Relaxed structures: HfZr3P4

Shear strain was applied to HfZr3P4 between [11-20] and [1-100]. The strain is the decrease of the right angle between them, in hundredths of a radian. Only the atoms relaxed in the strained cells.

HfZr3P4 (P-3m1), relaxed in r2SCAN (VASP):
{"group": "P-3m1", "cell": {"a": 3.697, "c": 25.003}, "sites": [["Hf", "2d", "1/3", "2/3", 0.5572], ["P", "1a", 0, 0, 0], ["P", "1b", 0, 0, 0.5], ["P", "2c", 0, 0, 0.2516], ["P", "2d", "1/3", "2/3", 0.3779], ["P", "2d", "1/3", "2/3", 0.8741], ["Zr", "2d", "1/3", "2/3", 0.0584], ["Zr", "2d", "1/3", "2/3", 0.1933], ["Zr", "2d", "1/3", "2/3", 0.6902]]}

HfZr3P4 (P-3m1), relaxed in PBEsol (VASP):
{"group": "P-3m1", "cell": {"a": 3.654, "c": 24.88}, "sites": [["Hf", "2d", "1/3", "2/3", 0.5573], ["P", "1a", 0, 0, 0], ["P", "1b", 0, 0, 0.5], ["P", "2c", 0, 0, 0.2514], ["P", "2d", "1/3", "2/3", 0.3774], ["P", "2d", "1/3", "2/3", 0.8743], ["Zr", "2d", "1/3", "2/3", 0.0583], ["Zr", "2d", "1/3", "2/3", 0.1932], ["Zr", "2d", "1/3", "2/3", 0.6905]]}

HfZr3P4 (P-3m1), +1.12% shear strain between [11-20] and [1-100], relaxed in r2SCAN (VASP):
{"group": "P-1", "cell": {"a": 3.679, "b": 3.697, "c": 25.005, "alpha": 90.0, "beta": 90.0, "gamma": 119.52}, "sites": [["Hf", "2i", 0.3334, 0.1649, 0.4428], ["P", "1c", 0, 0.5, 0], ["P", "1g", 0, 0.5, 0.5], ["P", "2i", 0, 0.5, 0.7484], ["P", "2i", 0.3333, 0.1702, 0.1258], ["P", "2i", 0.3333, 0.1701, 0.6221], ["Zr", "2i", 0.3334, 0.1649, 0.3098], ["Zr", "2i", 0.3334, 0.1649, 0.9416], ["Zr", "2i", 0.3334, 0.1649, 0.8067]]}

HfZr3P4 (P-3m1), +2.25% shear strain between [11-20] and [1-100], relaxed in r2SCAN (VASP):
{"group": "P-1", "cell": {"a": 3.661, "b": 3.697, "c": 25.005, "alpha": 90.0, "beta": 90.0, "gamma": 119.03}, "sites": [["Hf", "2i", 0.3334, 0.1631, 0.4428], ["P", "1c", 0, 0.5, 0], ["P", "1g", 0, 0.5, 0.5], ["P", "2i", 0, 0.5, 0.7484], ["P", "2i", 0.3332, 0.1737, 0.1258], ["P", "2i", 0.3332, 0.1736, 0.6221], ["Zr", "2i", 0.3334, 0.1631, 0.3098], ["Zr", "2i", 0.3334, 0.1632, 0.9416], ["Zr", "2i", 0.3335, 0.1632, 0.8067]]}

HfZr3P4 (P-3m1), +2.25% shear strain between [11-20] and [1-100], relaxed in PBEsol (VASP):
{"group": "P-1", "cell": {"a": 3.619, "b": 3.655, "c": 24.88, "alpha": 90.0, "beta": 90.0, "gamma": 119.03}, "sites": [["Hf", "2i", 0.3334, 0.1627, 0.4427], ["P", "1c", 0, 0.5, 0], ["P", "1g", 0, 0.5, 0.5], ["P", "2i", 0, 0.5, 0.7487], ["P", "2i", 0.3332, 0.1747, 0.1257], ["P", "2i", 0.3332, 0.1747, 0.6226], ["Zr", "2i", 0.3334, 0.1627, 0.3095], ["Zr", "2i", 0.3334, 0.1628, 0.9417], ["Zr", "2i", 0.3335, 0.1629, 0.8068]]}

HfZr3P4 (P-3m1), +3.38% shear strain between [11-20] and [1-100], relaxed in r2SCAN (VASP):
{"group": "P-1", "cell": {"a": 3.643, "b": 3.697, "c": 25.005, "alpha": 90.0, "beta": 90.0, "gamma": 118.54}, "sites": [["Hf", "2i", 0.3334, 0.1613, 0.4428], ["P", "1c", 0, 0.5, 0], ["P", "1g", 0, 0.5, 0.5], ["P", "2i", 0, 0.5, 0.7484], ["P", "2i", 0.333, 0.1772, 0.1258], ["P", "2i", 0.3331, 0.177, 0.6221], ["Zr", "2i", 0.3335, 0.1613, 0.3098], ["Zr", "2i", 0.3335, 0.1614, 0.9416], ["Zr", "2i", 0.3336, 0.1614, 0.8067]]}

HfZr3P4 (P-3m1), +3.38% shear strain between [11-20] and [1-100], relaxed in PBEsol (VASP):
{"group": "P-1", "cell": {"a": 3.601, "b": 3.655, "c": 24.88, "alpha": 90.0, "beta": 90.0, "gamma": 118.54}, "sites": [["Hf", "2i", 0.3335, 0.1607, 0.4427], ["P", "1c", 0, 0.5, 0], ["P", "1g", 0, 0.5, 0.5], ["P", "2i", 0, 0.5, 0.7486], ["P", "2i", 0.3331, 0.1786, 0.1257], ["P", "2i", 0.3331, 0.1787, 0.6226], ["Zr", "2i", 0.3335, 0.1607, 0.3095], ["Zr", "2i", 0.3335, 0.1609, 0.9417], ["Zr", "2i", 0.3336, 0.1609, 0.8068]]}
